Relaxed structures: Zr4CN3

One point defect at a time was put into Zr4CN3: C vacancy; N-on-C antisite. The perfect cell has 32 atoms. Its lattice was held, and the atoms relaxed.

A neutral C vacancy in Zr4CN3 (R-3m), 32-atom cell, relaxed in PBE (Quantum ESPRESSO):
{"group": "R-3m", "cell": {"a": 6.543, "c": 32.023}, "sites": [["C", "9e", 0, 0.5, 0], ["N", "3b", 0, 0, 0.5], ["N", "6c", 0, 0, 0.2496], ["N", "9d", 0, 0.5, 0.5], ["N", "18h", 0.0002, 0.5001, 0.7514], ["Zr", "6c", 0, 0, 0.1254], ["Zr", "6c", 0, 0, 0.3741], ["Zr", "18h", 0.0002, 0.5001, 0.125], ["Zr", "18h", 0.0097, 0.5049, 0.3764]]}

A neutral N-on-C antisite in Zr4CN3 (R-3m), 32-atom cell, relaxed in PBE (Quantum ESPRESSO):
{"group": "R-3m", "cell": {"a": 6.543, "c": 32.023}, "sites": [["C", "9e", 0, 0.5, 0], ["N", "3a", 0, 0, 0], ["N", "3b", 0, 0, 0.5], ["N", "6c", 0, 0, 0.2494], ["N", "9d", 0, 0.5, 0.5], ["N", "18h", 0.001, 0.5005, 0.7512], ["Zr", "6c", 0, 0, 0.1258], ["Zr", "6c", 0, 0, 0.3748], ["Zr", "18h", 0.0006, 0.5003, 0.8744], ["Zr", "18h", 0.0017, 0.5009, 0.3746]]}
